Relaxed structures: CeO2

In CeO2, a fraction x of the O atoms was replaced by S. Every composition used one cell of 12 atoms with 8 of these sites, and the atoms and the lattice relaxed.

CeO2 (Fm-3m), relaxed in r2SCAN (VASP):
{"group": "Fm-3m", "cell": {"a": 5.435}, "sites": [["Ce", "4a", 0, 0, 0], ["O", "8c", 0.25, 0.25, 0.25]]}

Ce2SO3 (Pn-3m), unstable to distortion according to a learned potential, relaxed in PBEsol (VASP):
{"group": "Pn-3m", "origin": 2, "cell": {"a": 5.72}, "sites": [["Ce", "4b", 0, 0, 0], ["O", "6d", 0.25, 0.25, 0.75], ["S", "2a", 0.25, 0.25, 0.25]]}

Ce2SO3 (Pn-3m), unstable to distortion according to a learned potential, relaxed in HSE06 (VASP):
{"group": "Pn-3m", "origin": 2, "cell": {"a": 5.729}, "sites": [["Ce", "4b", 0, 0, 0], ["O", "6d", 0.25, 0.25, 0.75], ["S", "2a", 0.25, 0.25, 0.25]]}

Ce4S5O3 (P-43m), unstable to distortion according to a learned potential, relaxed in PBEsol (VASP):
{"group": "P-43m", "cell": {"a": 6.129}, "sites": [["Ce", "4e", 0.2588, 0.2588, 0.2588], ["O", "3c", 0, 0.5, 0.5], ["S", "1a", 0, 0, 0], ["S", "1b", 0.5, 0.5, 0.5], ["S", "3d", 0, 0, 0.5]]}

Ce4S5O3 (P-43m), unstable to distortion according to a learned potential, relaxed in HSE06 (VASP):
{"group": "P-43m", "cell": {"a": 6.145}, "sites": [["Ce", "4e", 0.2585, 0.2585, 0.2585], ["O", "3c", 0, 0.5, 0.5], ["S", "1a", 0, 0, 0], ["S", "1b", 0.5, 0.5, 0.5], ["S", "3d", 0, 0, 0.5]]}

Ce2S3O (Pn-3m), unstable to distortion according to a learned potential, relaxed in PBEsol (VASP):
{"group": "Pn-3m", "origin": 2, "cell": {"a": 6.255}, "sites": [["Ce", "4c", 0, 0, 0.5], ["O", "2a", 0.25, 0.25, 0.25], ["S", "6d", 0.25, 0.25, 0.75]]}

Ce2S3O (Pn-3m), unstable to distortion according to a learned potential, relaxed in HSE06 (VASP):
{"group": "Pn-3m", "origin": 2, "cell": {"a": 6.276}, "sites": [["Ce", "4c", 0, 0, 0.5], ["O", "2a", 0.25, 0.25, 0.25], ["S", "6d", 0.25, 0.25, 0.75]]}

CeS2 (Fm-3m), relaxed in r2SCAN (VASP):
{"group": "Fm-3m", "cell": {"a": 6.554}, "sites": [["Ce", "4a", 0, 0, 0], ["S", "8c", 0.25, 0.25, 0.25]]}

CeS2 (Fm-3m), relaxed in PBEsol (VASP):
{"group": "Fm-3m", "cell": {"a": 6.465}, "sites": [["Ce", "4a", 0, 0, 0], ["S", "8c", 0.25, 0.25, 0.25]]}
